Relaxed structures: In4GaAs3Sb2

In In4GaAs3Sb2, every Ga atom was replaced by B or Al. Each began in the structure of In4GaAs3Sb2, and the atoms and the lattice relaxed within its symmetry.

In4BAs3Sb2 (Cm), unstable to distortion according to a learned potential, relaxed in r2SCAN:
{"group": "Cm", "cell": {"a": 14.098, "b": 4.244, "c": 10.412, "beta": 118.55}, "sites": [["As", "2a", 0.0225, 0, 0.0509], ["As", "2a", 0.0905, 0.5, 0.3574], ["As", "2a", 0.205, 0, 0.7864], ["B", "2a", 0.0944, 0.5, 0.161], ["In", "2a", 0.022, 0, 0.7964], ["In", "2a", 0.1882, 0, 0.522], ["In", "2a", 0.3077, 0.5, 0.9407], ["In", "2a", 0.3962, 0, 0.3394], ["Sb", "2a", 0.2637, 0.5, 0.1807], ["Sb", "2a", 0.4099, 0, 0.6151]]}

In4BAs3Sb2 (Cm), unstable to distortion according to a learned potential, relaxed in PBEsol:
{"group": "Cm", "cell": {"a": 14.029, "b": 4.199, "c": 10.366, "beta": 118.48}, "sites": [["As", "2a", 0.295, 0.5, 0.2143], ["As", "2a", 0.4101, 0, 0.6442], ["As", "2a", 0.476, 0.5, 0.946], ["B", "2a", 0.4073, 0, 0.8415], ["In", "2a", 0.1037, 0.5, 0.6604], ["In", "2a", 0.191, 0, 0.0584], ["In", "2a", 0.3122, 0.5, 0.4789], ["In", "2a", 0.4766, 0.5, 0.2007], ["Sb", "2a", 0.0902, 0.5, 0.3846], ["Sb", "2a", 0.238, 0, 0.8209]]}

In4AlAs3Sb2 (Cm), relaxed in r2SCAN:
{"group": "Cm", "cell": {"a": 14.56, "b": 4.378, "c": 10.712, "beta": 119.51}, "sites": [["Al", "2a", 0.0902, 0.5, 0.1512], ["As", "2a", 0.0093, 0, 0.023], ["As", "2a", 0.0961, 0.5, 0.3853], ["As", "2a", 0.2028, 0, 0.7926], ["In", "2a", 0.0156, 0, 0.7787], ["In", "2a", 0.1901, 0, 0.5371], ["In", "2a", 0.3033, 0.5, 0.9362], ["In", "2a", 0.4026, 0, 0.3478], ["Sb", "2a", 0.2853, 0.5, 0.187], ["Sb", "2a", 0.4047, 0, 0.611]]}

In4AlAs3Sb2 (Cm), relaxed in PBEsol:
{"group": "Cm", "cell": {"a": 14.499, "b": 4.364, "c": 10.667, "beta": 119.53}, "sites": [["Al", "2a", 0.0901, 0.5, 0.1509], ["As", "2a", 0.0093, 0, 0.0229], ["As", "2a", 0.0962, 0.5, 0.3859], ["As", "2a", 0.2028, 0, 0.7928], ["In", "2a", 0.0157, 0, 0.7788], ["In", "2a", 0.19, 0, 0.5371], ["In", "2a", 0.3033, 0.5, 0.936], ["In", "2a", 0.4026, 0, 0.3479], ["Sb", "2a", 0.2855, 0.5, 0.1867], ["Sb", "2a", 0.4046, 0, 0.6111]]}
